Relaxed structures: MgZnO2

A uniaxial stress strained MgZnO2 along [001]. Positive strain is tensile. Indices refer to the conventional cell of the ordered crystal (Pmmn). On the cubic axes of the simpler crystal in which Mg and Zn aren't told apart, [001] is of the type <110>. The atoms and the rest of the lattice relaxed, so that the only stress is the imposed one.

MgZnO2 (Pmmn), +1.2% uniaxial strain along [001], relaxed in r2SCAN (VASP):
{"group": "Pmmn", "origin": 2, "cell": {"a": 2.996, "b": 4.213, "c": 12.133}, "sites": [["Mg", "2a", 0.25, 0.25, 0.1888], ["Mg", "2a", 0.25, 0.25, 0.4368], ["O", "2b", 0.25, 0.75, 0.1882], ["O", "2b", 0.25, 0.75, 0.4417], ["O", "2b", 0.25, 0.75, 0.6869], ["O", "2b", 0.25, 0.75, 0.9335], ["Zn", "2a", 0.25, 0.25, 0.6854], ["Zn", "2a", 0.25, 0.25, 0.938]]}

MgZnO2 (Pmmn), +1.2% uniaxial strain along [001], relaxed in PBE (VASP):
{"group": "Pmmn", "origin": 2, "cell": {"a": 3.037, "b": 4.267, "c": 12.293}, "sites": [["Mg", "2a", 0.25, 0.25, 0.1889], ["Mg", "2a", 0.25, 0.25, 0.4367], ["O", "2b", 0.25, 0.75, 0.1883], ["O", "2b", 0.25, 0.75, 0.4421], ["O", "2b", 0.25, 0.75, 0.6869], ["O", "2b", 0.25, 0.75, 0.9333], ["Zn", "2a", 0.25, 0.25, 0.6853], ["Zn", "2a", 0.25, 0.25, 0.9381]]}

MgZnO2 (Pmmn), +2.4% uniaxial strain along [001], relaxed in r2SCAN (VASP):
{"group": "Pmmn", "origin": 2, "cell": {"a": 2.994, "b": 4.191, "c": 12.277}, "sites": [["Mg", "2a", 0.25, 0.25, 0.1889], ["Mg", "2a", 0.25, 0.25, 0.437], ["O", "2b", 0.25, 0.75, 0.1883], ["O", "2b", 0.25, 0.75, 0.4418], ["O", "2b", 0.25, 0.75, 0.6868], ["O", "2b", 0.25, 0.75, 0.9334], ["Zn", "2a", 0.25, 0.25, 0.6855], ["Zn", "2a", 0.25, 0.25, 0.9378]]}

MgZnO2 (Pmmn), +2.4% uniaxial strain along [001], relaxed in PBE (VASP):
{"group": "Pmmn", "origin": 2, "cell": {"a": 3.036, "b": 4.244, "c": 12.439}, "sites": [["Mg", "2a", 0.25, 0.25, 0.189], ["Mg", "2a", 0.25, 0.25, 0.4368], ["O", "2b", 0.25, 0.75, 0.1884], ["O", "2b", 0.25, 0.75, 0.4422], ["O", "2b", 0.25, 0.75, 0.6868], ["O", "2b", 0.25, 0.75, 0.9331], ["Zn", "2a", 0.25, 0.25, 0.6852], ["Zn", "2a", 0.25, 0.25, 0.9379]]}

MgZnO2 (Pmmn), +3.6% uniaxial strain along [001], relaxed in r2SCAN (VASP):
{"group": "Pmmn", "origin": 2, "cell": {"a": 2.993, "b": 4.17, "c": 12.421}, "sites": [["Mg", "2a", 0.25, 0.25, 0.189], ["Mg", "2a", 0.25, 0.25, 0.4371], ["O", "2b", 0.25, 0.75, 0.1884], ["O", "2b", 0.25, 0.75, 0.442], ["O", "2b", 0.25, 0.75, 0.6867], ["O", "2b", 0.25, 0.75, 0.9332], ["Zn", "2a", 0.25, 0.25, 0.6853], ["Zn", "2a", 0.25, 0.25, 0.9376]]}

MgZnO2 (Pmmn), +3.6% uniaxial strain along [001], relaxed in PBE (VASP):
{"group": "Pmmn", "origin": 2, "cell": {"a": 3.036, "b": 4.221, "c": 12.585}, "sites": [["Mg", "2a", 0.25, 0.25, 0.1891], ["Mg", "2a", 0.25, 0.25, 0.4369], ["O", "2b", 0.25, 0.75, 0.1886], ["O", "2b", 0.25, 0.75, 0.4423], ["O", "2b", 0.25, 0.75, 0.6866], ["O", "2b", 0.25, 0.75, 0.9328], ["Zn", "2a", 0.25, 0.25, 0.6851], ["Zn", "2a", 0.25, 0.25, 0.9376]]}

MgZnO2 (Pmmn), +3.6% uniaxial strain along [001], other dimensions held, relaxed in r2SCAN (VASP):
{"group": "Pmmn", "origin": 2, "cell": {"a": 2.999, "b": 4.234, "c": 12.421}, "sites": [["Mg", "2a", 0.25, 0.25, 0.1889], ["Mg", "2a", 0.25, 0.25, 0.4369], ["O", "2b", 0.25, 0.75, 0.1883], ["O", "2b", 0.25, 0.75, 0.4417], ["O", "2b", 0.25, 0.75, 0.6868], ["O", "2b", 0.25, 0.75, 0.9335], ["Zn", "2a", 0.25, 0.25, 0.6855], ["Zn", "2a", 0.25, 0.25, 0.9378]]}

MgZnO2 (Pmmn), +3.6% uniaxial strain along [001], other dimensions held, relaxed in PBE (VASP):
{"group": "Pmmn", "origin": 2, "cell": {"a": 3.039, "b": 4.291, "c": 12.585}, "sites": [["Mg", "2a", 0.25, 0.25, 0.189], ["Mg", "2a", 0.25, 0.25, 0.4367], ["O", "2b", 0.25, 0.75, 0.1884], ["O", "2b", 0.25, 0.75, 0.4421], ["O", "2b", 0.25, 0.75, 0.6868], ["O", "2b", 0.25, 0.75, 0.9332], ["Zn", "2a", 0.25, 0.25, 0.6852], ["Zn", "2a", 0.25, 0.25, 0.938]]}
